Relaxed structures from a DFT study of Mn on Hf's site in HfO2 (P21/c)

They can include metastable forms and reference structures, such as a clean host or a free molecule. Learned potentials proposed many of the starting structures, and made any amorphous part.

A periodic cell (Hf23MnO48, charge +3), relaxed in r2SCAN:
72
Lattice="5.9776 -5.1817 -5.2301 5.9776 5.1817 -5.2301 3.3847 0 10.4407" pbc="T T T"
O 8.561 0.896 -7.085
Hf 10.217 -0.293 -6.764
Hf 7.391 2.306 -6.378
O 8.982 -1.763 -5.946
O 10.824 1.275 -5.406
O 11.327 -1.265 -5.112
O 6.21 -1.189 -5.145
O 6.22 4.562 -4.744
O 8.051 1.742 -4.419
O 7.738 -3.73 -4.315
Hf 9.822 2.718 -4.192
Hf 9.85 -2.348 -4.125
Hf 12.006 0.218 -3.75
Hf 6.876 0.204 -3.706
O 8.566 -0.952 -3.422
O 5.478 -3.975 -2.842
O 10.405 1.285 -2.779
O 5.308 1.297 -2.732
O 5.764 -1.377 -2.524
O 10.94 -1.37 -2.529
O 5.829 3.799 -2.452
O 12.699 0.91 -1.892
O 7.578 -4.435 -1.792
O 7.626 0.829 -1.818
O 2.495 0.906 -1.781
Hf 9.352 -0.23 -1.555
Hf 14.406 -0.111 -1.596
Hf 4.208 -0.207 -1.532
Hf 6.437 -2.786 -1.134
Hf 6.48 2.329 -1.088
O 8.179 -1.777 -0.868
O 8.186 3.439 -0.819
O 2.991 -1.648 -0.706
O 4.857 1.253 -0.107
O 9.989 1.256 -0.147
O 5.373 -1.281 0.086
O 10.481 -1.255 0.079
O 7.191 -3.485 0.727
O 12.331 1.676 0.746
O 7.18 1.713 0.808
Hf 8.884 -2.367 1.036
Hf 8.891 2.789 1.106
Hf 5.991 0.209 1.502
Hf 11.13 0.207 1.473
Mn 1.095 0.153 1.742
O 7.693 -0.891 1.804
O 7.734 4.323 1.783
O 2.43 -0.873 1.859
O 12.805 -0.941 1.868
O 9.575 -3.843 2.387
O 4.341 1.283 2.461
O 9.592 1.311 2.459
O 4.814 -1.349 2.693
O 10.014 -1.318 2.682
O 10.013 3.853 2.848
O 6.732 0.909 3.378
Hf 8.445 -0.175 3.673
Hf 3.428 -0.221 3.799
Hf 10.626 -2.756 4.008
Hf 5.559 -2.812 4.133
Hf 5.636 2.412 4.157
O 7.221 -1.629 4.439
O 7.404 3.514 4.482
O 8.95 -3.67 4.813
O 4.073 1.263 5.077
O 9.161 1.386 5.078
O 4.488 -1.264 5.384
O 6.359 1.719 6.04
Hf 8.047 -2.385 6.257
Hf 8.027 2.802 6.354
Hf 5.173 0.208 6.764
O 6.826 -0.928 7.081

A periodic cell (Hf23MnO48, charge +3, atomic moments summing to 2 μB), relaxed in r2SCAN:
72
Lattice="5.9776 -5.1817 -5.2301 5.9776 5.1817 -5.2301 3.3847 0 10.4407" pbc="T T T"
O 8.527 0.92 -7.074
Hf 10.207 -0.226 -6.764
Hf 7.348 2.369 -6.331
O 8.981 -1.737 -5.936
O 10.847 1.286 -5.396
O 11.329 -1.25 -5.106
O 6.221 -1.213 -5.12
O 6.205 4.202 -4.962
O 8.089 1.679 -4.452
O 7.601 -3.783 -4.399
Hf 9.794 2.756 -4.179
Hf 9.866 -2.331 -4.115
Hf 4.708 2.853 -4.119
Hf 6.882 0.215 -3.709
Hf 12.019 0.227 -3.727
O 8.553 -0.974 -3.394
O 5.369 -3.955 -2.833
O 10.437 1.303 -2.766
O 5.332 1.338 -2.729
O 5.764 -1.353 -2.506
O 10.932 -1.349 -2.522
O 5.838 3.861 -2.464
O 7.612 -4.354 -1.858
O 12.761 0.92 -1.861
O 2.516 0.928 -1.799
O 7.652 0.874 -1.829
Hf 14.453 -0.214 -1.555
Hf 4.223 -0.19 -1.519
Hf 9.354 -0.222 -1.542
Hf 6.442 -2.8 -1.14
Hf 6.476 2.352 -1.087
O 3.029 -1.666 -0.757
O 8.154 -1.72 -0.822
O 8.163 3.467 -0.79
O 4.855 1.274 -0.108
O 10.003 1.263 -0.143
O 5.371 -1.262 0.102
O 10.475 -1.253 0.092
O 7.217 -3.503 0.728
O 7.193 1.692 0.798
O 12.328 1.692 0.765
Hf 8.893 -2.366 1.049
Hf 8.913 2.795 1.088
Hf 5.989 0.2 1.511
Hf 11.123 0.221 1.493
O 7.691 -0.904 1.829
Mn 0.997 0.06 1.752
O 7.722 4.283 1.816
O 2.457 -0.937 1.863
O 12.796 -0.943 1.866
O 9.569 -3.838 2.43
O 4.377 1.309 2.462
O 9.572 1.319 2.471
O 4.844 -1.337 2.702
O 10.026 -1.31 2.699
O 10.036 3.849 2.765
O 6.745 0.899 3.394
Hf 3.391 -0.212 3.743
Hf 8.469 -0.171 3.693
Hf 10.653 -2.747 4.023
Hf 5.567 -2.804 4.129
Hf 5.599 2.392 4.155
O 7.263 -1.659 4.444
O 7.325 3.492 4.446
O 8.955 -3.696 4.864
O 4.036 1.266 5.084
O 9.146 1.345 5.085
O 4.498 -1.255 5.354
O 6.366 1.711 6.02
Hf 8.046 -2.364 6.32
Hf 5.151 0.227 6.742
O 6.832 -0.89 7.061

A periodic cell (Hf23MnO48, charge +1, atomic moments summing to 2.1 μB), relaxed in r2SCAN:
72
Lattice="5.9776 -5.1817 -5.2301 5.9776 5.1817 -5.2301 3.3847 0 10.4407" pbc="T T T"
O 8.512 0.899 -7.055
Hf 10.196 -0.239 -6.755
Hf 7.306 -2.823 -6.361
Hf 7.334 2.38 -6.325
O 8.984 -1.736 -5.963
O 10.844 1.267 -5.399
O 11.292 -1.285 -5.101
O 6.206 -1.211 -5.104
O 6.204 4.13 -5.034
O 7.832 -3.679 -4.421
O 8.065 1.698 -4.444
Hf 9.762 2.797 -4.153
Hf 9.745 -2.398 -4.121
Hf 6.87 0.227 -3.708
Hf 11.995 0.199 -3.727
O 8.541 -0.943 -3.398
O 5.387 -3.93 -2.829
O 10.42 1.295 -2.772
O 5.322 1.357 -2.736
O 10.883 -1.373 -2.516
O 5.765 -1.345 -2.489
O 5.874 3.875 -2.481
O 7.619 -4.357 -1.857
O 12.743 0.893 -1.87
O 2.523 0.9 -1.844
O 7.636 0.872 -1.826
Hf 14.451 -0.231 -1.551
Hf 4.213 -0.212 -1.526
Hf 9.335 -0.24 -1.54
Hf 6.434 -2.816 -1.129
Hf 6.462 2.349 -1.075
O 3.04 -1.696 -0.779
O 8.148 -1.737 -0.814
O 8.151 3.469 -0.773
O 4.858 1.247 -0.118
O 9.995 1.245 -0.144
O 5.368 -1.279 0.114
O 10.465 -1.268 0.108
O 7.209 -3.529 0.727
O 7.199 1.674 0.783
O 12.321 1.679 0.771
Hf 8.889 -2.385 1.06
Hf 8.904 2.796 1.087
Hf 6.004 0.2 1.51
Hf 11.129 0.206 1.508
O 2.572 -0.906 1.849
O 7.703 -0.92 1.827
Mn 0.984 0.076 1.798
O 7.7 4.256 1.829
O 12.817 -0.932 1.864
O 9.567 -3.868 2.436
O 4.413 1.291 2.471
O 9.571 1.307 2.467
O 4.902 -1.361 2.728
O 10.03 -1.345 2.725
O 10.031 3.834 2.741
O 6.764 0.884 3.385
Hf 3.395 -0.253 3.714
Hf 8.482 -0.2 3.688
Hf 5.576 -2.841 4.133
Hf 5.593 2.366 4.139
O 7.271 -1.687 4.441
O 7.293 3.494 4.44
O 8.969 -3.72 4.897
O 4.029 1.247 5.075
O 9.136 1.33 5.077
O 4.499 -1.273 5.347
O 6.359 1.703 5.995
Hf 8.054 -2.375 6.322
Hf 8.076 2.857 6.297
Hf 5.174 0.223 6.723
O 6.845 -0.903 7.049

A periodic cell (Hf23MnO48, charge -1, atomic moments summing to 3.9 μB), relaxed in r2SCAN:
72
Lattice="5.9776 -5.1817 -5.2301 5.9776 5.1817 -5.2301 3.3847 0 10.4407" pbc="T T T"
O 8.48 0.896 -7.037
Hf 10.203 -0.228 -6.77
Hf 7.301 -2.842 -6.293
Hf 7.287 2.41 -6.304
O 9.015 -1.709 -6.038
O 10.837 1.268 -5.369
O 11.328 -1.254 -5.104
O 6.213 -1.223 -5.113
O 6.214 3.981 -5.095
O 8.007 -3.433 -4.431
O 8.034 1.74 -4.412
Hf 9.705 -2.397 -4.158
Hf 9.753 2.814 -4.157
Hf 6.865 0.221 -3.708
Hf 11.976 0.207 -3.711
O 8.589 -0.851 -3.423
O 5.388 -3.921 -2.781
O 10.399 1.337 -2.752
O 5.301 1.304 -2.745
O 5.795 -1.366 -2.507
O 10.895 -1.331 -2.493
O 5.732 3.771 -2.454
O 7.644 -4.326 -1.78
O 2.516 0.864 -1.824
O 7.606 0.86 -1.803
O 12.708 0.872 -1.833
Hf 4.222 -0.229 -1.547
Hf 9.33 -0.217 -1.534
Hf 14.466 -0.182 -1.521
Hf 6.442 -2.823 -1.114
Hf 6.427 2.366 -1.086
O 3.045 -1.72 -0.802
O 8.162 -1.734 -0.823
O 8.161 3.454 -0.815
O 4.869 1.247 -0.126
O 9.98 1.258 -0.127
O 5.362 -1.26 0.103
O 10.462 -1.253 0.116
O 7.18 -3.47 0.787
O 7.183 1.722 0.811
O 12.296 1.715 0.788
Hf 8.902 -2.38 1.077
Hf 8.893 2.82 1.084
Hf 6.005 0.221 1.513
Hf 11.114 0.224 1.528
O 7.716 -0.879 1.797
O 12.814 -0.872 1.8
O 2.595 -0.842 1.812
Mn 1.011 0.146 1.751
O 7.719 4.313 1.801
O 9.579 -3.863 2.433
O 4.44 1.328 2.484
O 9.542 1.345 2.487
O 4.912 -1.34 2.712
O 10.02 -1.337 2.725
O 10.041 3.854 2.715
O 6.753 0.883 3.398
Hf 3.378 -0.221 3.707
Hf 8.465 -0.217 3.695
Hf 5.58 -2.814 4.134
Hf 5.592 2.387 4.131
O 7.255 -1.682 4.415
O 7.291 3.491 4.417
O 8.999 -3.795 4.94
O 4.024 1.26 5.086
O 9.117 1.277 5.091
O 4.489 -1.254 5.335
O 6.341 1.726 6.01
Hf 8.084 -2.431 6.274
Hf 8.066 2.852 6.304
Hf 5.182 0.217 6.728
O 6.874 -0.9 7.02

A periodic cell (Hf23MnO48, charge -3, atomic moments summing to 2.1 μB), relaxed in r2SCAN:
72
Lattice="5.9776 -5.1817 -5.2301 5.9776 5.1817 -5.2301 3.3847 0 10.4407" pbc="T T T"
O 8.457 0.837 -7.022
Hf 10.24 -0.216 -6.783
Hf 7.309 -2.868 -6.273
Hf 7.283 2.41 -6.315
O 9.029 -1.736 -6.056
O 10.826 1.245 -5.323
O 6.162 3.858 -5.255
O 6.233 -1.25 -5.122
O 11.342 -1.255 -5.118
O 8.016 -3.414 -4.407
O 8.014 1.76 -4.408
Hf 9.71 -2.39 -4.171
Hf 9.749 2.85 -4.138
Hf 6.864 0.218 -3.722
Hf 11.965 0.23 -3.708
O 8.603 -0.828 -3.443
Mn 7.032 -4.894 -3.245
O 5.299 1.319 -2.761
O 5.245 -3.851 -2.693
O 10.388 1.343 -2.724
O 5.811 -1.333 -2.531
O 10.884 -1.331 -2.499
O 5.775 3.789 -2.491
O 2.512 0.844 -1.833
O 7.591 0.843 -1.806
O 12.687 0.838 -1.805
Hf 4.226 -0.239 -1.561
Hf 9.326 -0.217 -1.531
Hf 14.47 -0.207 -1.536
O 7.667 -4.298 -1.44
Hf 6.409 -2.823 -1.094
Hf 6.418 2.365 -1.106
O 3.063 -1.751 -0.844
O 8.162 -1.714 -0.814
O 8.164 3.392 -0.841
O 4.865 1.25 -0.146
O 9.972 1.253 -0.121
O 5.363 -1.243 0.076
O 10.47 -1.246 0.117
O 7.167 1.733 0.808
O 12.283 1.725 0.799
O 7.117 -3.37 0.916
Hf 8.896 -2.388 1.072
Hf 8.892 2.816 1.057
Hf 5.994 0.211 1.511
Hf 11.126 0.219 1.532
O 12.832 -0.872 1.782
O 2.66 -0.827 1.774
O 7.759 -0.827 1.771
O 7.723 4.326 1.777
O 9.577 -3.881 2.43
O 4.436 1.337 2.474
O 9.544 1.346 2.481
O 10.023 -1.363 2.723
O 5.028 -1.347 2.688
O 10.062 3.846 2.653
O 6.757 0.88 3.397
Hf 3.313 -0.237 3.637
Hf 8.467 -0.233 3.683
Hf 5.574 -2.807 4.123
Hf 5.572 2.369 4.128
O 7.27 -1.697 4.4
O 7.236 3.499 4.401
O 8.985 -3.812 4.932
O 9.114 1.227 5.081
O 4.052 1.272 5.107
O 4.483 -1.263 5.305
O 6.365 1.718 6.003
Hf 8.103 -2.451 6.283
Hf 8.088 2.865 6.269
Hf 5.174 0.212 6.698
O 6.885 -0.894 6.992

A periodic cell (Hf23MnO48, charge -3, atomic moments summing to 4 μB), relaxed in r2SCAN:
72
Lattice="5.9776 -5.1817 -5.2301 5.9776 5.1817 -5.2301 3.3847 0 10.4407" pbc="T T T"
O 8.444 0.848 -7.018
Hf 10.226 -0.201 -6.792
Hf 7.307 -2.833 -6.292
Hf 7.279 2.393 -6.307
O 9.031 -1.715 -6.067
O 10.854 1.232 -5.332
O 6.185 3.893 -5.169
O 11.344 -1.257 -5.114
O 6.229 -1.24 -5.106
O 8.038 -3.391 -4.438
O 8.034 1.74 -4.412
Hf 9.73 -2.378 -4.17
Hf 9.78 2.819 -4.141
Hf 6.869 0.218 -3.706
Hf 11.978 0.215 -3.701
O 8.608 -0.832 -3.432
O 5.213 -3.808 -2.668
O 5.298 1.307 -2.748
O 10.399 1.345 -2.731
O 5.823 -1.337 -2.508
O 10.907 -1.324 -2.503
O 5.721 3.77 -2.47
O 2.508 0.847 -1.811
O 12.7 0.844 -1.802
O 7.602 0.858 -1.797
O 7.627 -4.326 -1.708
Hf 4.227 -0.236 -1.546
Hf 9.34 -0.216 -1.525
Hf 14.457 -0.203 -1.529
Hf 6.448 -2.848 -1.106
Hf 6.428 2.376 -1.087
O 3.055 -1.743 -0.825
O 8.172 -1.734 -0.824
O 8.168 3.426 -0.822
O 4.862 1.245 -0.135
O 9.958 1.257 -0.114
O 5.36 -1.249 0.095
O 10.473 -1.248 0.111
O 7.154 -3.417 0.845
O 7.162 1.746 0.828
O 12.27 1.748 0.811
Hf 8.906 -2.377 1.079
Hf 8.901 2.817 1.078
Mn 0.975 0.174 1.53
Hf 6.002 0.213 1.525
Hf 11.098 0.228 1.527
O 2.712 -0.885 1.819
O 7.751 -0.833 1.776
O 12.829 -0.841 1.759
O 7.74 4.344 1.78
O 9.567 -3.864 2.458
O 9.517 1.349 2.506
O 4.44 1.35 2.478
O 5.005 -1.34 2.718
O 10.039 -1.348 2.722
O 10.053 3.851 2.702
O 6.735 0.855 3.427
Hf 3.34 -0.223 3.673
Hf 8.466 -0.228 3.693
Hf 5.572 -2.805 4.139
Hf 5.566 2.377 4.127
O 7.288 -1.721 4.399
O 7.278 3.46 4.387
O 9.029 -3.848 5.004
O 9.108 1.247 5.106
O 4.013 1.261 5.101
O 4.498 -1.252 5.328
O 6.319 1.742 6.027
Hf 8.072 -2.429 6.299
Hf 8.052 2.844 6.293
Hf 5.156 0.215 6.722
O 6.885 -0.873 7.003

A periodic cell (Hf23MnO48, charge -2, atomic moments summing to 4.8 μB), relaxed in r2SCAN:
72
Lattice="5.9776 -5.1817 -5.2301 5.9776 5.1817 -5.2301 3.3847 0 10.4407" pbc="T T T"
O 8.449 0.849 -7.023
Hf 10.225 -0.202 -6.781
Hf 7.314 -2.834 -6.29
Hf 7.289 2.395 -6.308
O 9.031 -1.714 -6.059
O 10.86 1.233 -5.326
O 6.186 3.893 -5.178
O 11.343 -1.261 -5.106
O 6.227 -1.242 -5.112
O 8.035 -3.4 -4.442
O 8.036 1.734 -4.421
Hf 9.722 -2.384 -4.166
Hf 9.77 2.818 -4.143
Hf 6.868 0.218 -3.711
Hf 11.973 0.214 -3.701
O 8.603 -0.839 -3.427
O 5.214 -3.808 -2.667
O 5.299 1.307 -2.75
O 10.402 1.343 -2.726
O 5.823 -1.334 -2.508
O 10.895 -1.326 -2.49
O 5.722 3.776 -2.472
O 2.513 0.853 -1.819
O 7.608 0.871 -1.807
O 12.71 0.864 -1.811
O 7.637 -4.3 -1.719
Hf 4.228 -0.235 -1.544
Hf 9.326 -0.213 -1.529
Hf 14.462 -0.203 -1.53
Hf 6.439 -2.843 -1.11
Hf 6.419 2.376 -1.095
O 3.056 -1.741 -0.823
O 8.162 -1.719 -0.812
O 8.15 3.444 -0.812
O 4.868 1.247 -0.132
O 9.974 1.259 -0.12
O 5.36 -1.252 0.103
O 10.467 -1.248 0.115
O 7.166 -3.436 0.837
O 7.174 1.725 0.813
O 12.28 1.735 0.805
Hf 8.9 -2.378 1.078
Hf 8.892 2.816 1.073
Mn 0.956 0.177 1.531
Hf 5.999 0.211 1.521
Hf 11.116 0.224 1.528
O 2.705 -0.891 1.823
O 7.736 -0.854 1.791
O 12.822 -0.857 1.773
O 7.723 4.319 1.795
O 9.571 -3.864 2.452
O 4.449 1.342 2.484
O 9.534 1.347 2.488
O 4.996 -1.337 2.731
O 10.025 -1.343 2.723
O 10.051 3.85 2.692
O 6.756 0.878 3.411
Hf 3.323 -0.215 3.668
Hf 8.467 -0.225 3.697
Hf 5.582 -2.801 4.137
Hf 5.577 2.378 4.131
O 7.282 -1.706 4.411
O 7.265 3.485 4.405
O 9.029 -3.848 4.996
O 9.112 1.247 5.095
O 4.023 1.267 5.1
O 4.482 -1.251 5.327
O 6.334 1.725 6.017
Hf 8.082 -2.429 6.307
Hf 8.059 2.844 6.295
Hf 5.166 0.213 6.726
O 6.88 -0.886 7.011

A periodic cell (Hf23MnO48, atomic moments summing to 2.9 μB), relaxed in r2SCAN:
72
Lattice="5.9776 -5.1817 -5.2301 5.9776 5.1817 -5.2301 3.3847 0 10.4407" pbc="T T T"
O 8.491 0.879 -7.028
Hf 10.189 -0.248 -6.752
Hf 7.258 -2.861 -6.315
Hf 7.309 2.391 -6.313
O 8.987 -1.767 -5.989
O 10.832 1.254 -5.379
O 11.298 -1.288 -5.114
O 6.212 -1.226 -5.112
O 6.24 4.071 -5.047
O 7.922 -3.611 -4.364
O 8.042 1.722 -4.417
Hf 9.758 2.789 -4.16
Hf 9.706 -2.431 -4.131
Hf 6.862 0.218 -3.703
Hf 11.981 0.189 -3.722
O 8.561 -0.905 -3.421
O 5.393 -3.923 -2.793
O 10.398 1.31 -2.763
O 5.313 1.363 -2.727
O 5.782 -1.354 -2.503
O 10.885 -1.366 -2.515
O 5.868 3.879 -2.491
O 12.706 0.867 -1.856
O 7.625 -4.356 -1.845
O 2.506 0.862 -1.817
O 7.615 0.852 -1.808
Hf 4.212 -0.224 -1.538
Hf 9.333 -0.233 -1.54
Hf 14.463 -0.177 -1.531
Hf 6.426 -2.815 -1.122
Hf 6.453 2.364 -1.08
O 8.161 -1.758 -0.835
O 3.05 -1.724 -0.795
O 8.166 3.457 -0.803
O 4.867 1.235 -0.117
O 9.983 1.242 -0.131
O 5.369 -1.282 0.104
O 10.466 -1.265 0.109
O 7.196 -3.514 0.742
O 7.191 1.702 0.793
O 12.299 1.691 0.788
Hf 8.898 -2.395 1.063
Hf 8.902 2.807 1.093
Hf 6.011 0.207 1.505
Hf 11.118 0.204 1.523
O 2.577 -0.865 1.822
O 7.713 -0.903 1.799
O 12.825 -0.907 1.843
Mn 1.027 0.13 1.763
O 7.711 4.289 1.805
O 9.58 -3.874 2.422
O 4.431 1.299 2.483
O 9.56 1.32 2.482
O 4.892 -1.358 2.712
O 10.02 -1.359 2.726
O 10.035 3.838 2.734
O 6.761 0.884 3.382
Hf 3.402 -0.24 3.717
Hf 8.464 -0.224 3.694
Hf 5.581 -2.831 4.137
Hf 5.608 2.376 4.134
O 7.237 -1.672 4.424
O 7.316 3.49 4.428
O 8.961 -3.764 4.907
O 4.034 1.249 5.074
O 9.125 1.295 5.091
O 4.494 -1.266 5.344
O 6.356 1.724 6.006
Hf 8.072 -2.425 6.272
Hf 8.09 2.867 6.296
Hf 5.193 0.216 6.725
O 6.874 -0.897 7.028

A periodic cell (Hf23MnO48, charge +2, atomic moments summing to 1.2 μB), relaxed in r2SCAN:
72
Lattice="5.9776 -5.1817 -5.2301 5.9776 5.1817 -5.2301 3.3847 0 10.4407" pbc="T T T"
O 8.512 0.912 -7.05
Hf 10.199 -0.216 -6.76
Hf 7.33 2.39 -6.319
O 8.988 -1.74 -5.951
O 10.847 1.282 -5.383
O 11.314 -1.256 -5.104
O 6.212 -1.193 -5.117
O 6.205 4.137 -5.005
O 7.648 -3.729 -4.442
O 8.075 1.698 -4.441
Hf 9.777 2.791 -4.161
Hf 9.822 -2.343 -4.125
Hf 6.873 0.226 -3.711
Hf 12.007 0.228 -3.719
O 8.549 -0.95 -3.397
O 5.36 -3.953 -2.806
O 10.433 1.316 -2.758
O 5.325 1.352 -2.73
O 5.77 -1.352 -2.499
O 10.907 -1.343 -2.523
O 5.865 3.872 -2.475
O 7.619 -4.339 -1.858
O 12.759 0.918 -1.858
O 2.532 0.914 -1.839
O 7.644 0.884 -1.826
Hf 4.22 -0.198 -1.53
Hf 9.343 -0.223 -1.537
Hf 14.467 -0.202 -1.538
Hf 6.436 -2.806 -1.132
Hf 6.466 2.353 -1.08
O 3.031 -1.672 -0.77
O 8.144 -1.714 -0.814
O 8.147 3.488 -0.777
O 4.852 1.272 -0.115
O 9.989 1.261 -0.137
O 5.363 -1.259 0.109
O 10.472 -1.255 0.097
O 7.22 -3.51 0.729
O 7.2 1.685 0.79
O 12.319 1.692 0.776
Hf 8.904 -2.373 1.059
Hf 8.914 2.801 1.093
Hf 5.999 0.202 1.512
Hf 11.123 0.215 1.507
O 2.526 -0.903 1.849
O 7.695 -0.913 1.826
Mn 0.964 0.053 1.784
O 7.71 4.278 1.828
O 12.808 -0.928 1.861
O 9.579 -3.855 2.424
O 4.404 1.321 2.467
O 9.566 1.319 2.477
O 4.873 -1.337 2.713
O 10.025 -1.324 2.709
O 10.037 3.848 2.748
O 6.75 0.886 3.393
Hf 3.389 -0.222 3.725
Hf 8.481 -0.186 3.695
Hf 5.571 -2.811 4.138
Hf 10.675 -2.802 4.057
Hf 5.596 2.383 4.136
O 7.261 -1.668 4.44
O 7.308 3.499 4.433
O 8.975 -3.701 4.889
O 4.03 1.263 5.074
O 9.137 1.339 5.086
O 4.496 -1.261 5.347
O 6.36 1.715 5.998
Hf 8.069 -2.383 6.308
Hf 8.078 2.854 6.305
Hf 5.171 0.226 6.725
O 6.847 -0.901 7.041

A periodic cell (Hf47MnO96, charge +3), relaxed in r2SCAN:
144
Lattice="-4.249 10.3634 -5.2171 -4.249 -10.3634 -5.2171 -6.8419 0 10.4537" pbc="T T T"
O -8.232 -0.631 -9.938
Mn -7.397 0.162 -8.681
O -8.976 1.216 -8.057
O -8.644 -1.362 -7.649
O -6.848 -4.293 -7.026
O -6.892 0.761 -6.985
Hf -10.232 -0.24 -6.724
Hf -8.024 -2.819 -6.263
Hf -8.045 2.396 -6.29
O -6.293 -1.726 -6.004
O -6.307 3.428 -6.037
O -4.662 -8.878 -5.611
O -9.591 1.264 -5.369
O -4.482 -3.923 -5.327
O -4.49 1.261 -5.323
O -4.442 6.554 -5.329
O -9.114 -1.261 -5.069
O -7.269 -3.471 -4.387
O -7.28 1.705 -4.426
O -7.269 6.926 -4.371
Hf -5.564 -7.573 -4.165
Hf -10.674 -2.38 -4.106
Hf -5.56 -2.397 -4.099
Hf -5.589 2.824 -4.116
Hf -5.599 8.001 -4.063
Hf -8.451 -4.982 -3.683
Hf -3.356 -4.979 -3.684
Hf -8.446 0.202 -3.684
Hf -3.371 0.237 -3.693
Hf -8.477 5.398 -3.671
Hf -3.363 5.412 -3.673
O -6.743 -6.07 -3.398
O -6.727 -0.88 -3.399
O -6.759 4.316 -3.408
O -11.889 -0.916 -3.34
O -10.02 -3.859 -2.7
O -4.89 -3.859 -2.704
O -10.027 1.317 -2.722
O -4.945 1.347 -2.723
O -4.931 6.513 -2.702
O -4.456 -6.564 -2.49
O -9.549 -1.338 -2.471
O -4.406 -1.336 -2.47
O -9.556 3.839 -2.471
O -4.44 3.867 -2.493
O -7.709 -4.313 -1.792
O -2.58 -4.3 -1.785
O -12.844 0.9 -1.766
O -7.716 0.858 -1.795
O -2.65 0.906 -1.848
O -7.729 6.061 -1.789
Hf -6.006 -5.404 -1.515
Hf -11.119 -0.204 -1.507
Hf -5.991 -0.219 -1.509
Hf -6.017 4.974 -1.505
Hf -8.864 -2.802 -1.084
Hf -3.747 -2.791 -1.054
Hf -8.88 2.356 -1.087
Hf -3.818 2.401 -1.076
Hf -8.903 7.555 -1.062
O -7.187 -6.882 -0.762
O -7.162 -1.723 -0.783
O -7.189 3.456 -0.796
O -2.109 3.521 -0.785
O -7.188 8.667 -0.764
O -12.334 -1.651 -0.693
O -1.942 -1.685 -0.737
O -12.347 3.412 -0.675
O -10.484 -3.901 -0.094
O -5.31 -3.921 -0.103
O -10.496 1.264 -0.086
O -5.353 1.257 -0.106
O -10.463 6.421 -0.099
O -5.344 6.434 -0.092
O -9.977 -6.421 0.111
O -4.854 -6.45 0.123
O -9.977 -1.259 0.131
O -4.844 -1.259 0.139
O -9.992 3.91 0.147
O -4.88 3.919 0.122
O -8.137 -8.682 0.804
O -8.145 -3.48 0.815
O -13.274 -3.395 0.85
O -8.172 1.713 0.817
O -3.02 1.696 0.784
O -8.146 6.899 0.819
O -13.562 1.448 0.94
Hf -6.432 -7.571 1.094
Hf -11.477 -2.457 1.068
Hf -6.427 -2.378 1.107
Hf -11.475 2.84 1.129
Hf -6.438 2.794 1.092
Hf -9.3 -4.982 1.537
Hf -9.326 0.209 1.529
Hf -4.214 0.227 1.539
Hf -9.303 5.402 1.513
O -7.634 -0.887 1.827
O -7.603 4.304 1.818
O -7.636 -6.113 1.871
O -12.898 -0.868 1.9
O -2.507 -0.888 1.86
O -12.758 4.228 1.869
O -10.871 -3.873 2.509
O -5.805 -3.865 2.513
O -10.989 1.301 2.5
O -5.782 1.319 2.496
O -10.874 6.485 2.5
O -10.437 -6.524 2.711
O -10.514 -1.352 2.719
O -10.401 3.832 2.726
O -5.287 3.83 2.727
O -5.313 -1.334 2.759
O -10.447 9.028 2.875
O -8.589 -4.346 3.443
O -8.64 0.853 3.425
O -3.414 0.913 3.39
O -8.543 6.062 3.415
Hf -11.995 -5.382 3.712
Hf -6.881 -5.426 3.728
Hf -6.884 -0.223 3.714
Hf -6.821 4.944 3.685
Hf -11.978 4.977 3.719
Hf -11.914 -0.238 3.817
Hf -9.829 -7.957 4.045
Hf -4.63 2.358 4.134
Hf -9.685 7.498 4.106
Hf -9.747 -2.84 4.16
Hf -9.753 2.385 4.156
O -8.058 -1.732 4.44
O -8.049 3.469 4.404
O -6.21 1.259 5.077
O -10.828 -6.426 5.347
O -10.87 3.975 5.343
O -10.826 -1.26 5.363
O -5.758 -1.269 5.396
O -9.006 -3.496 6.044
O -9.031 1.74 6.025
Hf -7.315 -2.38 6.343
Hf -7.31 2.822 6.275
Hf -5.069 0.21 6.75
O -8.485 -0.853 7.03
O -8.484 4.334 7.024
O -6.629 1.331 7.63
Hf -7.79 -0.119 8.876
